Relaxed structures: Zr2TiN3

Biaxial strain was applied to Zr2TiN3 in the (0001) plane. Positive strain is tensile. Indices refer to the conventional cell of the ordered crystal (P-3m1). On the cubic axes of the simpler crystal in which Ti and Zr aren't told apart, (0001) is of the type {111}. The atoms and the rest of the lattice relaxed, so that the only stress is the imposed one.

Zr2TiN3 (P-3m1), -0.5% biaxial strain in the (0001) plane, relaxed in PBEsol (VASP):
{"group": "P-3m1", "cell": {"a": 3.133, "c": 7.714}, "sites": [["N", "1a", 0, 0, 0], ["N", "2d", "1/3", "2/3", 0.6518], ["Ti", "1b", 0, 0, 0.5], ["Zr", "2d", "1/3", "2/3", 0.1749]]}

Zr2TiN3 (P-3m1), -1% biaxial strain in the (0001) plane, relaxed in PBEsol (VASP):
{"group": "P-3m1", "cell": {"a": 3.117, "c": 7.747}, "sites": [["N", "1a", 0, 0, 0], ["N", "2d", "1/3", "2/3", 0.6515], ["Ti", "1b", 0, 0, 0.5], ["Zr", "2d", "1/3", "2/3", 0.1747]]}

Zr2TiN3 (P-3m1), -1.5% biaxial strain in the (0001) plane, relaxed in PBEsol (VASP):
{"group": "P-3m1", "cell": {"a": 3.101, "c": 7.781}, "sites": [["N", "1a", 0, 0, 0], ["N", "2d", "1/3", "2/3", 0.6512], ["Ti", "1b", 0, 0, 0.5], ["Zr", "2d", "1/3", "2/3", 0.1746]]}

Zr2TiN3 (P-3m1), -1.5% biaxial strain in the (0001) plane, other dimensions held, relaxed in PBEsol (VASP):
{"group": "P-3m1", "cell": {"a": 3.101, "c": 7.68}, "sites": [["N", "1a", 0, 0, 0], ["N", "2d", "1/3", "2/3", 0.6511], ["Ti", "1b", 0, 0, 0.5], ["Zr", "2d", "1/3", "2/3", 0.1749]]}
